Tetragonal GeHfO2S from first principles

This crystal was modelled from PbZrO2S (P4/mmm; itself made from PbZrO3 by substitution) by replacing Zr by Hf, then replacing Pb by Ge.

The geometry is from PBE (our DFT code, 420 eV cutoff) under symmetry constraints. Single-point runs followed with the hybrid HSE06@PBE (GPAW). Values from the machine-learned potential MACE-MPA-0 and r2SCAN (our DFT code) follow a separate relaxation.

Computing times, on virtual CPUs of a shared Intel Xeon (Granite Rapids) server
Method | k-points | One run
PBE (our DFT code) | 7×7×5 | 7.4 s on 1 CPU
r2SCAN (our DFT code) | 7×7×5 | 14 s on 1 CPU
HSE06@PBE (GPAW) | 4×4×3 | not given
MACE-MPA-0 | n/a | under 1 s on 1 CPU
One run is the wall time to compute the 5-atom cell from scratch, at fixed geometry with those k-points, plus any analysis of its bands, orbitals and charges, which differs between methods.

A machine-learned potential finds that this structure, once disturbed, distorts and gains at least 254 meV per atom. The formation energy's elemental references include the S8 molecule.

The crystal is tetragonal (P4/mmm). Its primitive cell in POSCAR format:
GeHfO2S
1.0
4.0393 0 0
0 4.0393 0
0 0 5.2358
O S Hf Ge
2 1 1 1
Direct
0 0.5 0
0.5 0 0
0 0 0.5
0 0 0
0.5 0.5 0.5

Hf has 4 O at 2.02 and 2 S at 2.62 Å; Ge has 4 S at 2.86 Å.

At 0 K, PBE finds it unstable, with imaginary vibration at the zone centre (down to 256i cm⁻¹).

Property | Method and value
Band gap (eV) | PBE gives 0.54, HSE06@PBE gives 1.82, r2SCAN gives 0.82
Formation energy (eV/atom) | PBE gives −1.676, MACE-MPA-0 gives −1.825, r2SCAN gives −1.803
Volume per atom (Å³) | PBE gives 17.09, MACE-MPA-0 gives 17.18, r2SCAN gives 16.75
Bulk modulus (GPa) | PBE gives 116, MACE-MPA-0 gives 126
Harmonic-mean electron mass (m_e) | PBE gives 0.179, r2SCAN gives 0.177
Shear modulus (GPa) | PBE gives 54, MACE-MPA-0 gives 47

In PBE the gap is indirect; the valence edge is mainly O p; the conduction edge is mainly Ge p.